Relaxed structures: Sr8InN4

In Sr8InN4, every Sr atom was replaced by Ca or Ba. Each began in the structure of Sr8InN4, and the atoms and the lattice relaxed within its symmetry.

Sr8InN4 (R-3m), relaxed in BLYP (SIESTA):
{"group": "R-3m", "cell": {"a": 7.813, "c": 23.496}, "sites": [["In", "3a", 0, 0, 0], ["N", "3b", 0, 0, 0.5], ["N", "9d", 0, 0.5, 0.5], ["Sr", "6c", 0, 0, 0.2274], ["Sr", "18h", 0.0043, 0.5021, 0.7749]]}

Ca8InN4 (R-3m), relaxed in PBEsol (VASP):
{"group": "R-3m", "cell": {"a": 7.158, "c": 22.217}, "sites": [["Ca", "6c", 0, 0, 0.2234], ["Ca", "18h", 0.0043, 0.5021, 0.7777], ["In", "3a", 0, 0, 0], ["N", "3b", 0, 0, 0.5], ["N", "9d", 0, 0.5, 0.5]]}

Ca8InN4 (R-3m), relaxed in BLYP (SIESTA):
{"group": "R-3m", "cell": {"a": 7.3, "c": 22.504}, "sites": [["Ca", "6c", 0, 0, 0.224], ["Ca", "18h", 0.0059, 0.5029, 0.7777], ["In", "3a", 0, 0, 0], ["N", "3b", 0, 0, 0.5], ["N", "9d", 0, 0.5, 0.5]]}

Ba8InN4 (R-3m), relaxed in PBEsol (VASP):
{"group": "R-3m", "cell": {"a": 7.9, "c": 24.691}, "sites": [["Ba", "6c", 0, 0, 0.2278], ["Ba", "18h", 0.0005, 0.5002, 0.2265], ["In", "3a", 0, 0, 0], ["N", "3b", 0, 0, 0.5], ["N", "9d", 0, 0.5, 0.5]]}

Ba8InN4 (R-3m), relaxed in BLYP (SIESTA):
{"group": "R-3m", "cell": {"a": 8.228, "c": 24.701}, "sites": [["Ba", "6c", 0, 0, 0.2307], ["Ba", "18h", 0.0011, 0.5006, 0.7724], ["In", "3a", 0, 0, 0], ["N", "3b", 0, 0, 0.5], ["N", "9d", 0, 0.5, 0.5]]}

Ba8InN4 (R-3m), held on the lattice of Sr8InN4, relaxed in r2SCAN (VASP):
{"group": "R-3m", "cell": {"a": 7.716, "c": 23.699}, "sites": [["Ba", "6c", 0, 0, 0.2319], ["Ba", "18h", 0.0049, 0.5024, 0.2295], ["In", "3a", 0, 0, 0], ["N", "3b", 0, 0, 0.5], ["N", "9d", 0, 0.5, 0.5]]}

Ba8InN4 (R-3m), held on the lattice of Sr8InN4, relaxed in PBEsol (VASP):
{"group": "R-3m", "cell": {"a": 7.629, "c": 23.442}, "sites": [["Ba", "6c", 0, 0, 0.2323], ["Ba", "18h", 0.0052, 0.5026, 0.2297], ["In", "3a", 0, 0, 0], ["N", "3b", 0, 0, 0.5], ["N", "9d", 0, 0.5, 0.5]]}

Ba8InN4 (R-3m), held on the lattice of Sr8InN4, relaxed in BLYP (SIESTA):
{"group": "R-3m", "cell": {"a": 7.813, "c": 23.497}, "sites": [["Ba", "6c", 0, 0, 0.2345], ["Ba", "18h", 0.0055, 0.5027, 0.2313], ["In", "3a", 0, 0, 0], ["N", "3b", 0, 0, 0.5], ["N", "9d", 0, 0.5, 0.5]]}
